Crystal record: Co2Ni2Pb3Sb9 (Cm)

The starting structure is that of Ni4Sn3Sb9 (Cm), with the Ni on one of its sites replaced by Co, and Sn replaced by Pb.

VASP relaxed the atoms and the lattice in PBE, with PBE PAW potentials (Co, Ni_pv, Sb, Pb_d), a 520 eV cutoff, Gaussian smearing of 0.1 eV and 4×4×4 k-points along the computed cell's own vectors. The spins are collinear and spin–orbit coupling is left out, so no moment has an orbital part. An atom's moment is the part within a sphere round it, so the atoms' moments needn't add up to the cell's.

Computing times, on virtual CPUs of a shared Intel Xeon server
Method | k-points | Work | Runs | Total CPU time
PBE (VASP) | 4×4×4 | 1 cell of 16 atoms, relaxed | 5 | 4.4 h
A total includes any relaxation, mostly from another method's geometry, and further runs for band edges, spin states, other properties or references, whose cells and meshes can differ.

The PBE formation energy is against the pure elements, each relaxed by the same method, and has no fitted corrections. In a test on known compounds, such values lay typically 0.05 eV per atom from measured enthalpies, and over 0.18 in one case of ten. It doesn't show whether the crystal is stable against other compounds.

The crystal is monoclinic (Cm). Its 16-atom cell in fractional coordinates:
a, b, c = 8.073, 8.073, 9.149 Å; α, β, γ = 125.26°, 125.26°, 71.83°
Co 0.9914 0.5049 0.5002
Co 0.5049 0.9914 0.5002
Ni 0.0001 0.5005 0.0005
Ni 0.5005 0.0001 0.0005
Sb 0.6798 0.6798 0.5125
Sb 0.8245 0.4956 0.1606
Sb 0.1734 0.5087 0.8403
Sb 0.4956 0.8245 0.1606
Sb 0.5087 0.1734 0.8403
Sb 0.1568 0.8387 0.6662
Sb 0.8427 0.1611 0.336
Sb 0.1611 0.8427 0.336
Sb 0.8387 0.1568 0.6662
Pb 0.6626 0.6626 0.8145
Pb 0.3485 0.3485 0.1861
Pb 0.3107 0.3107 0.4793

Spin moments in μB, in the same order of atoms:
PBE: 0.00 0.00 0.00 0.00 0.00 0.00 0.00 0.00 0.00 0.00 0.00 0.00 0.00 0.00 0.00 0.00

Net spin moment of the 16-atom cell: PBE gives 0.00 μB
Formation energy: PBE gives −0.071 eV/atom
Volume: PBE gives 24.83 Å³ per atom

In PBE the state given has no atom with a moment of 0.1 μB or more, and no gap or one of under 0.1 eV. Its spins started with sizes of 2.5 μB on Co and 1.5 μB on Ni. The crystal was first relaxed from a start with parallel spins, and two other patterns of signs were then tried at that geometry. Both ended with much the same moments as the first. An order that wasn't tried may lie lower. The relaxation kept the symmetry of the atoms and their starting spins. Any distortions of under 0.02 Å were then averaged out.